AuTlGe (P63mc)

This crystal was built from LiTlGe (P63mc; itself made from LiGaGe by substitution) by replacing Li by Au.

PBEsol: plane-wave DFT (Quantum ESPRESSO), gave the structure
PW91: plane-wave DFT (GPAW), relaxed for itself

Computing times, on virtual CPUs of a shared server
Method | k-points | One run
PBEsol (Quantum ESPRESSO) | 9×9×5 | 2.3 min on 2 CPUs
PW91 (GPAW) | 9×9×5 | not given
r2SCAN (VASP) | 9×9×5 | not given
One run is the wall time to compute the 6-atom cell from scratch, at fixed geometry with those k-points, plus any analysis of its bands, orbitals and charges, which differs between methods.

The cell's proportions changed by 104% as it relaxed. A machine-learned potential finds that this structure, once disturbed, distorts and gains at least 54 meV per atom. The density of states is a broadened average over interpolated bands, and can be 20% or more from the value at the Fermi level itself.

data_AuTlGe
_symmetry_space_group_name_H-M 'P63mc'
_symmetry_Int_Tables_number 186
_cell_length_a 3.561
_cell_length_b 3.561
_cell_length_c 11.967
_cell_angle_alpha 90
_cell_angle_beta 90
_cell_angle_gamma 120
loop_
_atom_site_label
_atom_site_fract_x
_atom_site_fract_y
_atom_site_fract_z
Au1 0 0 0.2665
Ge1 0.3333 0.6667 0.3966
Tl1 0.3333 0.6667 0.0869

Formation energy (eV/atom): PBEsol gives 0.108
Volume per atom (Å³): PBEsol gives 21.90, PW91 gives 24.12
Density of states at E_F (states/eV per atom): PBEsol gives 0.44, PW91 gives 0.49

It has no band gap in PBEsol. The machine-learned potential PET-MAD-S 1.6 has no result, as it relaxes the crystal to another structure.

In PBEsol it is unstable against its elements.